Relaxed structures from a DFT study of Zn on Ga's site in GaSb (F-43m)

They can include metastable forms, forms that only their symmetry keeps from distorting, and reference structures, such as a clean host or a free molecule. Many lattices were held, and may come from another functional.

A supercell with the defect (31 Ga, 32 Sb and 1 Zn atoms, charge -1), relaxed in r2SCAN:
64
Lattice="0 12.2716 0 -12.2716 0 0 0 0 12.2716" pbc="T T T"
Ga -6.138 0 -0.001
Ga -9.217 3.056 0.029
Ga -6.136 6.135 0.001
Ga 0 6.138 0
Ga -3.057 9.217 0.029
Zn -12.267 12.269 0.006
Sb -10.76 1.514 1.513
Sb -4.59 1.531 1.53
Sb -7.667 4.604 1.532
Sb -1.531 4.591 1.53
Sb -10.74 7.683 1.532
Sb -4.603 7.668 1.532
Sb -7.681 10.742 1.531
Sb -1.51 10.76 1.512
Ga -9.217 0.029 3.057
Ga -12.245 3.057 3.057
Ga -6.133 3.062 3.062
Ga -9.209 6.139 3.063
Ga -3.063 6.132 3.062
Ga -6.14 9.209 3.063
Ga -0.029 9.215 3.058
Ga -3.056 12.242 3.055
Sb -7.667 1.533 4.604
Sb -1.531 1.531 4.59
Sb -10.739 4.605 4.604
Sb -4.599 4.6 4.599
Sb -7.671 7.672 4.6
Sb -1.532 7.668 4.604
Sb -10.74 10.741 4.591
Sb -4.603 10.74 4.603
Ga -6.136 -0.001 6.137
Ga 0.001 0.001 6.137
Ga -9.209 3.063 6.139
Ga -3.063 3.062 6.133
Ga -6.135 6.135 6.135
Ga -0.001 6.135 6.137
Ga -9.209 9.208 6.133
Ga -3.063 9.209 6.139
Sb -10.74 1.533 7.681
Sb -4.603 1.533 7.668
Sb -7.671 4.601 7.671
Sb -1.532 4.604 7.668
Sb -10.739 7.669 7.668
Sb -4.6 7.672 7.671
Sb -7.668 10.74 7.668
Sb -1.532 10.743 7.681
Ga -3.055 0.03 9.219
Ga -6.14 3.063 9.209
Ga -0.03 3.055 9.217
Ga -9.209 6.132 9.209
Ga -3.064 6.139 9.209
Ga -12.245 9.217 9.216
Ga -6.133 9.208 9.209
Ga -9.218 12.242 9.217
Sb -7.682 1.533 10.74
Sb -10.74 4.591 10.739
Sb -4.603 4.604 10.739
Sb -7.667 7.668 10.739
Sb -1.532 7.683 10.74
Sb -4.59 10.741 10.739
Sb -1.507 1.51 10.764
Sb -10.76 10.759 10.761
Ga -3.056 3.054 12.242
Ga -9.215 9.215 12.244

A supercell with the defect (107 Ga, 108 Sb and 1 Zn atoms, charge -1), relaxed in r2SCAN:
216
Lattice="0 18.4074 0 -18.4074 0 0 0 0 18.4074" pbc="T T T"
Ga -12.282 0 0
Ga -6.125 0.001 -0.001
Ga -15.354 3.054 0.032
Ga -9.204 3.066 0
Ga -12.271 6.137 0.004
Ga 0 6.125 0
Ga -15.341 9.204 0
Ga -9.203 9.205 0.001
Ga -3.065 9.204 -0.001
Ga -6.136 12.272 0.003
Ga 0 12.284 0
Ga -9.203 15.342 -0.001
Ga -3.053 15.356 0.029
Sb -16.9 1.511 1.514
Sb -10.74 1.533 1.534
Sb -4.587 1.531 1.531
Sb -13.804 4.604 1.533
Sb -7.668 4.6 1.534
Sb -1.532 4.586 1.532
Sb -16.874 7.666 1.534
Sb -10.736 7.671 1.535
Sb -4.6 7.668 1.534
Sb -13.807 10.739 1.534
Sb -7.671 10.737 1.535
Sb -1.533 10.74 1.533
Sb -16.876 13.821 1.533
Sb -10.74 13.807 1.534
Sb -4.603 13.804 1.532
Sb -13.821 16.876 1.533
Sb -7.667 16.874 1.533
Sb -1.508 16.898 1.509
Ga -15.353 0.032 3.054
Ga -9.203 0 3.065
Ga -18.378 3.056 3.056
Ga -12.274 3.069 3.068
Ga -6.127 3.061 3.06
Ga -15.338 6.133 3.069
Ga -9.202 6.134 3.066
Ga -3.06 6.128 3.06
Ga -12.273 9.206 3.067
Ga -6.133 9.203 3.066
Ga 0.001 9.204 3.065
Ga -15.347 12.281 3.06
Ga -9.204 12.274 3.066
Ga -3.068 12.275 3.067
Ga -12.28 15.348 3.06
Ga -6.132 15.34 3.068
Ga -0.029 15.355 3.054
Ga -3.052 18.378 3.052
Sb -13.804 1.532 4.605
Sb -7.668 1.533 4.601
Sb -1.532 1.531 4.588
Sb -16.875 4.604 4.606
Sb -10.737 4.601 4.602
Sb -4.599 4.599 4.6
Sb -13.806 7.67 4.602
Sb -7.669 7.669 4.602
Sb -1.533 7.668 4.601
Sb -16.874 10.739 4.601
Sb -10.738 10.738 4.602
Sb -4.601 10.737 4.601
Sb -13.808 13.807 4.6
Sb -7.67 13.806 4.601
Sb -1.531 13.804 4.603
Sb -16.875 16.876 4.588
Sb -10.74 16.873 4.601
Sb -4.603 16.876 4.603
Ga -12.27 0.003 6.136
Ga 0.001 0 6.125
Ga -15.338 3.069 6.133
Ga -9.202 3.067 6.134
Ga -3.06 3.06 6.127
Ga -18.404 6.138 6.137
Ga -12.272 6.136 6.135
Ga -6.132 6.133 6.133
Ga -15.34 9.206 6.134
Ga -9.203 9.204 6.134
Ga -3.066 9.203 6.133
Ga -12.274 12.274 6.133
Ga -6.134 12.273 6.134
Ga -0.003 12.272 6.135
Ga -15.347 15.347 6.127
Ga -9.204 15.341 6.133
Ga -3.068 15.34 6.132
Ga -6.135 18.404 6.136
Sb -16.874 1.533 7.668
Sb -10.737 1.534 7.672
Sb -4.6 1.533 7.668
Sb -13.806 4.601 7.671
Sb -7.669 4.601 7.669
Sb -1.534 4.6 7.668
Sb -16.873 7.671 7.672
Sb -10.738 7.669 7.67
Sb -4.601 7.669 7.669
Sb -13.806 10.738 7.67
Sb -7.669 10.738 7.67
Sb -1.534 10.737 7.671
Sb -16.874 13.806 7.668
Sb -10.738 13.806 7.669
Sb -4.601 13.806 7.67
Sb -13.807 16.873 7.669
Sb -7.671 16.873 7.671
Sb -1.533 16.874 7.668
Ga -15.341 0 9.204
Ga -9.203 0 9.203
Ga -3.065 0 9.203
Ga -12.274 3.067 9.205
Ga -6.134 3.067 9.202
Ga 0.001 3.066 9.204
Ga -15.341 6.134 9.205
Ga -9.203 6.134 9.203
Ga -3.066 6.134 9.202
Ga -12.273 9.203 9.204
Ga -6.134 9.204 9.203
Ga -0.001 9.205 9.203
Ga -15.34 12.273 9.202
Ga -9.203 12.273 9.203
Ga -3.066 12.274 9.204
Ga -12.273 15.341 9.202
Ga -6.133 15.341 9.204
Ga 0.001 15.342 9.203
Sb -13.808 1.533 10.741
Sb -7.672 1.534 10.737
Sb -1.534 1.533 10.741
Sb -16.874 4.6 10.741
Sb -10.739 4.601 10.739
Sb -4.602 4.601 10.737
Sb -13.806 7.668 10.739
Sb -7.67 7.669 10.738
Sb -1.534 7.671 10.737
Sb -16.873 10.735 10.737
Sb -10.738 10.737 10.738
Sb -4.601 10.738 10.739
Sb -13.806 13.805 10.737
Sb -7.669 13.806 10.739
Sb -1.534 13.807 10.74
Sb -16.875 16.874 10.741
Sb -10.736 16.873 10.737
Sb -4.6 16.873 10.74
Ga -6.137 0.003 12.27
Ga 0 0 12.282
Ga -15.349 3.059 12.281
Ga -9.206 3.067 12.274
Ga -3.069 3.069 12.274
Ga -12.276 6.131 12.276
Ga -6.135 6.136 12.272
Ga -0.004 6.137 12.27
Ga -15.341 9.202 12.274
Ga -9.204 9.204 12.273
Ga -3.066 9.206 12.273
Ga -18.404 12.271 12.27
Ga -12.271 12.272 12.272
Ga -6.133 12.275 12.274
Ga -15.338 15.339 12.274
Ga -9.202 15.341 12.273
Ga -3.06 15.348 12.28
Ga -12.271 18.404 12.271
Sb -16.879 1.531 13.822
Sb -10.741 1.533 13.808
Sb -4.605 1.532 13.803
Sb -13.81 4.597 13.811
Sb -7.671 4.602 13.806
Sb -1.533 4.604 13.804
Sb -16.874 7.667 13.808
Sb -10.739 7.668 13.806
Sb -4.602 7.671 13.806
Sb -13.806 10.736 13.806
Sb -7.669 10.738 13.806
Sb -1.534 10.739 13.808
Sb -16.875 13.802 13.803
Sb -10.737 13.805 13.806
Sb -4.6 13.807 13.808
Sb -13.804 16.875 13.804
Sb -7.668 16.873 13.807
Sb -1.533 16.877 13.821
Ga -9.204 0 15.341
Ga -12.281 3.059 15.349
Ga -6.133 3.069 15.338
Ga -15.348 6.127 15.348
Ga -9.205 6.134 15.341
Ga -3.069 6.134 15.338
Ga -12.274 9.202 15.341
Ga -6.134 9.206 15.341
Ga 0.001 9.204 15.341
Ga -15.338 12.274 15.338
Ga -9.202 12.274 15.34
Ga -3.06 12.281 15.347
Ga -12.274 15.339 15.338
Ga -6.127 15.348 15.346
Ga -3.055 0.032 15.353
Ga -0.032 3.055 15.352
Ga -18.378 15.353 15.351
Ga -15.355 18.377 15.354
Sb -13.823 1.53 16.878
Sb -7.668 1.533 16.874
Sb -1.514 1.513 16.897
Sb -16.877 4.585 16.877
Sb -10.74 4.6 16.875
Sb -4.606 4.605 16.876
Sb -13.808 7.667 16.875
Sb -7.672 7.671 16.874
Sb -1.533 7.667 16.875
Sb -16.875 10.74 16.875
Sb -10.737 10.735 16.873
Sb -4.601 10.74 16.874
Sb -13.803 13.802 16.876
Sb -7.668 13.807 16.874
Sb -1.532 13.821 16.876
Sb -16.898 16.892 16.897
Sb -10.741 16.874 16.875
Sb -4.588 16.876 16.875
Zn 0.002 0.004 18.401
Ga -3.056 3.057 18.377
Ga -6.137 6.138 18.404
Ga -12.27 12.271 18.404
Ga -15.351 15.353 18.378

A supercell with the defect (31 Ga, 32 Sb and 1 Zn atoms, charge -1), relaxed in HSE06 with r2SCAN's correction to the forces for the k-mesh:
64
Lattice="0 12.2056 0 -12.2056 0 0 0 0 12.2056" pbc="T T T"
Zn -12.202 -0.001 0.006
Ga -6.103 0 0
Ga -9.164 3.042 0.027
Ga -6.103 6.103 0
Ga 0 6.103 0
Ga -3.043 9.164 0.027
Sb -10.691 1.515 1.515
Sb -4.568 1.524 1.524
Sb -7.625 4.581 1.524
Sb -1.524 4.568 1.524
Sb -10.682 7.638 1.524
Sb -4.58 7.626 1.524
Sb -7.638 10.682 1.524
Sb -1.514 10.692 1.514
Ga -9.163 0.027 3.043
Ga -12.179 3.042 3.043
Ga -6.101 3.047 3.047
Ga -9.159 6.105 3.047
Ga -3.047 6.1 3.047
Ga -6.105 9.159 3.047
Ga -0.028 9.163 3.043
Ga -3.043 12.178 3.042
Sb -7.625 1.525 4.58
Sb -1.524 1.524 4.568
Sb -10.681 4.581 4.58
Sb -4.575 4.576 4.575
Sb -7.63 7.631 4.575
Sb -1.524 7.625 4.58
Sb -10.682 10.682 4.568
Sb -4.58 10.682 4.58
Ga -6.103 0 6.104
Ga 0 0 6.103
Ga -9.158 3.047 6.105
Ga -3.047 3.047 6.101
Ga -6.103 6.103 6.103
Ga 0 6.103 6.103
Ga -9.159 9.159 6.101
Ga -3.047 9.159 6.105
Sb -10.681 1.525 7.637
Sb -4.579 1.525 7.626
Sb -7.63 4.576 7.63
Sb -1.524 4.58 7.625
Sb -10.682 7.627 7.626
Sb -4.576 7.631 7.63
Sb -7.626 10.683 7.625
Sb -1.524 10.682 7.638
Ga -3.041 0.028 9.165
Ga -6.105 3.048 9.159
Ga -0.028 3.041 9.165
Ga -9.159 6.101 9.159
Ga -3.047 6.105 9.158
Ga -12.179 9.164 9.164
Ga -6.101 9.159 9.158
Ga -9.165 12.179 9.164
Sb -7.637 1.525 10.682
Sb -1.51 1.511 10.695
Sb -10.682 4.568 10.681
Sb -4.579 4.58 10.681
Sb -7.625 7.626 10.681
Sb -1.524 7.638 10.682
Sb -10.693 10.694 10.693
Sb -4.568 10.682 10.681
Ga -3.041 3.041 12.178
Ga -9.164 9.164 12.179

A supercell with the defect (31 Ga, 32 Sb and 1 Zn atoms, charge -1), relaxed in PBEsol with r2SCAN's correction to the forces for the k-mesh:
64
Lattice="0 12.2541 0 -12.2541 0 0 0 0 12.2541" pbc="T T T"
Zn -12.25 0 0.002
Ga -6.127 0 0
Ga -9.205 3.05 0.03
Ga -6.127 6.127 0
Ga 0 6.128 0
Ga -3.051 9.205 0.029
Sb -10.751 1.505 1.506
Sb -4.583 1.53 1.529
Sb -7.657 4.598 1.529
Sb -1.529 4.584 1.529
Sb -10.724 7.671 1.53
Sb -4.596 7.658 1.53
Sb -7.669 10.726 1.53
Sb -1.501 10.751 1.504
Ga -3.05 12.225 3.05
Ga -9.204 0.028 3.051
Ga -12.227 3.051 3.052
Ga -6.124 3.059 3.058
Ga -9.195 6.13 3.059
Ga -3.059 6.124 3.058
Ga -6.13 9.196 3.059
Ga -0.028 9.203 3.052
Sb -7.657 1.531 4.596
Sb -1.53 1.53 4.584
Sb -10.723 4.598 4.597
Sb -4.593 4.594 4.593
Sb -7.66 7.661 4.594
Sb -1.53 7.658 4.596
Sb -10.724 10.725 4.585
Sb -4.596 10.725 4.596
Ga -6.127 0 6.127
Ga -0.001 0 6.127
Ga -9.196 3.058 6.13
Ga -3.059 3.059 6.125
Ga -6.127 6.127 6.127
Ga 0 6.127 6.128
Ga -9.195 9.195 6.125
Ga -3.059 9.195 6.129
Sb -10.725 1.53 7.67
Sb -4.596 1.531 7.658
Sb -7.66 4.594 7.661
Sb -1.53 4.597 7.657
Sb -10.724 7.658 7.658
Sb -4.594 7.661 7.66
Sb -7.657 10.726 7.658
Sb -1.531 10.726 7.67
Ga -3.05 0.029 9.205
Ga -0.03 3.049 9.204
Ga -6.131 3.058 9.196
Ga -9.197 6.124 9.196
Ga -3.059 6.13 9.196
Ga -12.227 9.204 9.203
Ga -6.125 9.195 9.195
Ga -9.206 12.225 9.205
Sb -7.671 1.53 10.725
Sb -10.725 4.583 10.725
Sb -4.596 4.597 10.724
Sb -7.657 7.658 10.724
Sb -1.53 7.672 10.724
Sb -4.584 10.725 10.724
Sb -1.501 1.501 10.753
Sb -10.751 10.749 10.751
Ga -3.05 3.049 12.225
Ga -9.203 9.204 12.226
